Nb4Ge2AlSn (P-3m1)

This crystal was built from Nb2CSn (P63/mmc) by replacing C by Ge, then making a 2 + 2 superlattice of Sn and Al (0001) planes (on the ordered crystal's own axes).

Method
r2SCAN: meta-GGA DFT (VASP), gave the structure
PBEsol: plane-wave DFT (GPAW), relaxed for itself
PET-MAD-S 1.6: machine-learned potential, relaxed for itself

Computing times, on virtual CPUs of a shared server
Method | k-points | One run
r2SCAN (VASP) | 10×10×1 | not given
r2SCAN (GPAW) | 10×10×1 | 4.1 min on 8 CPUs
PBEsol (GPAW) | 10×10×1 | 89 s on 6 CPUs
rSCAN (VASP) | 10×10×1 | not given
PET-MAD-S 1.6 | n/a | under 1 s on 1 CPU
One run is the wall time to compute the 16-atom cell from scratch, at fixed geometry with those k-points, plus any analysis of its bands, orbitals and charges, which differs between methods.

The density of states is a broadened average over interpolated bands, and can be 20% or more from the value at the Fermi level itself.

Structure
The crystal is trigonal, P-3m1 (No. 164), with a = 3.627 Å, c = 26.816 Å. Its sites are Ge 1a (0, 0, 0), 1b (0, 0, 1/2), 2c (0, 0, 0.2550); Nb 2d (2/3, 1/3, 0.0538), 2d (1/3, 2/3, 0.4450), 2d (2/3, 1/3, 0.1999), 2d (1/3, 2/3, 0.3087); Al 2d (2/3, 1/3, 0.3770); Sn 2d (1/3, 2/3, 0.1271).

Properties
Method | Formation energy (eV/atom) | Volume per atom (Å³) | Bulk modulus (GPa) | Density of states within 0.4 eV of E_F (states/eV per atom)
r2SCAN | −0.099 | 19.09 | n/a | 0.51
PBEsol | −0.094 | 18.62 | n/a | 0.53
PET-MAD-S 1.6 | −0.093 | 18.84 | 121 | n/a

It has no band gap in r2SCAN, and the states at the Fermi level are mainly Nb d.

Stability
At 0 K, PET-MAD-S 1.6 finds it unstable, with imaginary vibration in a supercell of 64 atoms (down to 47i cm⁻¹).